Relaxed structures: K2InBiI6

In K2InBiI6, every K atom was replaced by Ag or Cs. Each began in the structure of K2InBiI6, and the atoms and the lattice relaxed within its symmetry.

K2InBiI6 (R3), relaxed in LDA (our DFT code):
{"group": "R3", "cell": {"a": 8.322, "c": 21.267}, "sites": [["Bi", "3a", 0, 0, 0.3034], ["I", "9b", 0.0237, 0.6283, 0.0571], ["I", "9b", 0.0633, 0.3375, 0.8901], ["In", "3a", 0, 0, 0.7986], ["K", "3a", 0, 0, 0.0006], ["K", "3a", 0, 0, 0.5099]]}

K2InBiI6 (R3), relaxed in r2SCAN (our DFT code):
{"group": "R3", "cell": {"a": 8.594, "c": 22.228}, "sites": [["Bi", "3a", 0, 0, 0.6962], ["I", "9b", 0.0106, 0.3988, 0.4406], ["I", "9b", 0.0661, 0.7064, 0.2784], ["In", "3a", 0, 0, 0.2015], ["K", "3a", 0, 0, 0.4915], ["K", "3a", 0, 0, 0.9999]]}

Ag2InBiI6 (R3), relaxed in r2SCAN (our DFT code):
{"group": "R3", "cell": {"a": 7.819, "c": 23.441}, "sites": [["Ag", "3a", 0, 0, 0.5755], ["Ag", "3a", 0, 0, 0.9684], ["Bi", "3a", 0, 0, 0.3082], ["I", "9b", 0.0002, 0.3508, 0.5596], ["I", "9b", 0.005, 0.6458, 0.7113], ["In", "3a", 0, 0, 0.7891]]}

Ag2InBiI6 (R3), relaxed in HSE06 (our DFT code):
{"group": "R3", "cell": {"a": 7.841, "c": 24.001}, "sites": [["Ag", "3a", 0, 0, 0.5715], ["Ag", "3a", 0, 0, 0.9708], ["Bi", "3a", 0, 0, 0.3079], ["I", "9b", 0.002, 0.3531, 0.5613], ["I", "9b", 0.0256, 0.6914, 0.0431], ["In", "3a", 0, 0, 0.7905]]}

Cs2InBiI6 (R3), relaxed in HSE06 (our DFT code):
{"group": "R3", "cell": {"a": 9.024, "c": 21.362}, "sites": [["Bi", "3a", 0, 0, 0.2962], ["Cs", "3a", 0, 0, 0.0423], ["Cs", "3a", 0, 0, 0.5384], ["I", "9b", 0.0179, 0.5687, 0.0458], ["I", "9b", 0.1157, 0.3493, 0.8813], ["In", "3a", 0, 0, 0.7958]]}

Ag2InBiI6 (R3), held on the lattice of K2InBiI6, relaxed in PBEsol (GPAW):
{"group": "R3", "cell": {"a": 8.477, "c": 21.773}, "sites": [["Ag", "3a", 0, 0, 0.0315], ["Ag", "3a", 0, 0, 0.5592], ["Bi", "3a", 0, 0, 0.2954], ["I", "9b", 0.0094, 0.3687, 0.8836], ["I", "9b", 0.0357, 0.6928, 0.0405], ["In", "3a", 0, 0, 0.7956]]}
